Monoclinic MgCu2ZnO4 from first principles

MgCu2ZnO4 was modelled from MgCd2ZnO4 (Pm; itself made from ZnO by substitution) by replacing Cd by Cu.

How was it computed?
Structure relaxed by PBEsol in the program VASP. Relaxed separately: the machine-learned potential MACE-MPA-0.

Computing times, on virtual CPUs of a shared server
Method | k-points | One run
PBEsol (VASP) | 7×11×6 | 4.3 min on 4 CPUs
MACE-MPA-0 | n/a | under 1 s on 1 CPU
One run is the wall time to compute the 8-atom cell from scratch, at fixed geometry with those k-points, plus any analysis of its bands, orbitals and charges, which differs between methods.

The density of states is a broadened average over interpolated bands, and can be 20% or more from the value at the Fermi level itself. PBEsol often misses the gap of magnetic compounds like this one. The spins were started parallel, and another order may lie lower.

Where are the atoms?
The crystal is monoclinic (Pm). Its primitive cell in POSCAR format:
MgCu2ZnO4
1.0
-0.001 5.2279 0
0 0 3.2181
5.4847 0.0031 0
O Mg Zn Cu
4 1 1 2
Direct
0.8781 0 0.3323
0.3782 0.5 0.169
0.8724 0.5 0.8261
0.373 0 0.6738
0.5007 0 0.33
0.0054 0.5 0.1681
0.5056 0.5 0.8243
0.0079 0 0.6766

What does the calculation predict?
Formation energy (eV/atom): PBEsol gives −1.236, MACE-MPA-0 gives −1.332
Spin moment per atom (μB): PBEsol gives 0.07
Volume per atom (Å³): PBEsol gives 11.53, MACE-MPA-0 gives 12.01
Bulk modulus (GPa): MACE-MPA-0 gives 123
Density of states at E_F (states/eV per atom): PBEsol gives 0.77

It has no band gap in PBEsol, and the states at the Fermi level are mainly Cu d and O p.

What is known of its stability?
At 0 K, MACE-MPA-0 finds no imaginary vibration in a supercell of 32 atoms.